Relaxed structures: FeNiP

The amount of As in FeNiP was varied, by putting it in place of one P atom (next to 3 Fe and 6 Ni) in cells of 27 and 18 atoms. In each cell the atoms and the lattice relaxed.

As substituting for P (next to 3 Fe and 6 Ni) in FeNiP (P-62m), 11.1% As, spin-polarized, relaxed in PBEsol:
{"group": "R3m", "cell": {"a": 9.914, "c": 10.182}, "sites": [["As", "3a", 0, 0, 0.8326], ["Fe", "9b", 0.06, 0.53, 0.5011], ["Fe", "9b", 0.0641, 0.532, 0.1658], ["Fe", "9b", 0.067, 0.5335, 0.8333], ["Ni", "9b", 0.1705, 0.0852, 0.3345], ["Ni", "9b", 0.1739, 0.0869, 0.004], ["Ni", "9b", 0.1745, 0.0873, 0.6612], ["P", "3a", 0, 0, 0.1675], ["P", "3a", 0, 0, 0.4996], ["P", "18c", 0.0011, 0.3338, 0.0001]]}

As substituting for P (next to 3 Fe and 6 Ni) in FeNiP (P-62m), 16.7% As, spin-polarized, relaxed in PBEsol:
{"group": "P-62m", "cell": {"a": 5.734, "c": 6.811}, "sites": [["As", "1a", 0, 0, 0], ["Fe", "3f", 0, 0.4114, 0], ["Fe", "3g", 0, 0.4009, 0.5], ["Ni", "6i", 0, 0.7393, 0.2573], ["P", "1b", 0, 0, 0.5], ["P", "4h", "1/3", "2/3", 0.2502]]}
